Cs4Pb4I7Cl5 (Pm)

Cs4Pb4I7Cl5 was modelled from CsPbI3 (Pnma) by replacing 41.7% of the I by Cl in an ordered pattern.

Method
VASP relaxed the cell in r2SCAN, with PBE PAW potentials (Cl, I, Cs_sv, Pb_d), a 450 eV cutoff, Gaussian smearing of 0.02 eV. That geometry also served for the hybrid HSE06 (VASP).

Computing times, on virtual CPUs of a shared Intel Xeon server
Method | k-points | One run
r2SCAN (VASP) | 2×5×1 | not given
r2SCAN (GPAW) | 2×5×1 | 13 min on 6 CPUs
r2SCAN+D3(BJ) (GPAW) | 2×5×1 | 13 min on 6 CPUs
TM (VASP) | 2×5×1 | not given
r2SCAN0 (VASP) | 1×3×1 | not given
HSE06 (VASP) | 1×3×1 | not given
One run is the wall time to compute the 20-atom cell from scratch, at fixed geometry with those k-points, plus any analysis of its bands, orbitals and charges, which differs between methods.

Spin-orbit coupling is left out of the properties listed below, though the crystal holds I and Pb. The formation energy's elemental references include the I2 molecule.

Structure
The crystal is monoclinic (Pm). Its primitive cell in POSCAR format:
Cs4Pb4I7Cl5
1.0
10.6774 0 -0.0242
0 4.6651 0
-0.0368 0 17.0138
Cl I Cs Pb
5 7 4 4
Direct
0.7458 0.25 0.2932
0.2215 0.25 0.2086
0.3253 0.25 0.5033
0.0124 0.25 0.5987
0.4783 0.25 0.9034
0.2913 0.75 0.7283
0.7737 0.75 0.7732
0.8266 0.25 0.9996
0.1627 0.75 0.9955
0.6585 0.75 0.4962
0.0435 0.75 0.384
0.5367 0.75 0.1233
0.5504 0.25 0.6658
0.3997 0.75 0.3313
0.9247 0.75 0.1763
0.0504 0.25 0.8184
0.8466 0.25 0.4376
0.1734 0.75 0.5617
0.6393 0.75 0.9357
0.3392 0.25 0.0656

Stability
At 0 K, the machine-learned potential PET-MAD-S 1.6 finds a vibration that is very soft or unstable. Its r2SCAN energy of mixing from CsPbI3 and CsPbCl3 in the Pnma structure is +29 meV/atom.

Properties
Method | Band gap (eV) | Formation energy (eV/atom) | Volume per atom (Å³) | Harmonic-mean electron mass (m_e)
r2SCAN | 2.86 | −1.495 | 42.37 | 0.848
HSE06 | 3.33 | n/a | n/a | n/a

In r2SCAN the gap is direct; the valence edge is mainly I p; the conduction edge is mainly Pb p. r2SCAN0 typically makes a semiconductor's gap 0.7 eV too wide. The hybrid r2SCAN0 in the program VASP disagrees on the band gap, giving 4.20 eV.